Relaxed structures: Sn3GeSe4

In a sheet of Sn3GeSe4, every Sn atom was replaced by Cu, Zn or Pb. Each began in the structure of Sn3GeSe4, and the atoms and the in-plane lattice relaxed within its symmetry.

A sheet of Cu3GeSe4, unstable to distortion according to a learned potential, relaxed in PBE (VASP):
8
Lattice="6.6848 0 0 0 6.6848 0 0 0 15.4456" pbc="T T F"
Ge 1.671 0 6.441
Cu 5.014 3.342 7.342
Se 0.013 1.658 7.843
Se 3.329 1.658 7.843
Se 0.013 5.027 7.843
Se 3.329 5.027 7.843
Cu 5.014 0 8.372
Cu 1.671 3.342 8.372

A sheet of Zn3GeSe4, unstable to distortion according to a learned potential, relaxed in PBE (VASP):
8
Lattice="7.0955 0 0 0 7.0955 0 0 0 15.3827" pbc="T T F"
Ge 1.774 0 6.686
Zn 5.322 3.548 7.487
Se 0.01 1.764 7.814
Se 3.537 1.764 7.814
Se 0.01 5.332 7.814
Se 3.537 5.332 7.814
Zn 5.322 0 8.108
Zn 1.774 3.548 8.108

A sheet of Pb3GeSe4, unstable to distortion according to a learned potential, relaxed in PBE (VASP):
8
Lattice="7.3923 0 0 0 7.3923 0 0 0 15.5337" pbc="T T F"
Pb 5.544 3.696 6.506
Ge 1.848 0 6.763
Se 0.051 1.797 7.728
Se 3.645 1.797 7.728
Se 0.051 5.595 7.728
Se 3.645 5.595 7.728
Pb 5.544 0 9.038
Pb 1.848 3.696 9.038

A sheet of Cu3GeSe4, held on the lattice of Sn3GeSe4, relaxed in PBE (VASP):
8
Lattice="7.2255 0 0 0 7.2255 0 0 0 16.0628" pbc="T T F"
Ge 1.806 0 7.823
Cu 5.419 3.613 7.846
Se 3.682 1.875 8.082
Se 7.157 1.875 8.082
Se 3.682 5.35 8.082
Se 7.157 5.35 8.082
Cu 5.419 0 8.277
Cu 1.806 3.613 8.277
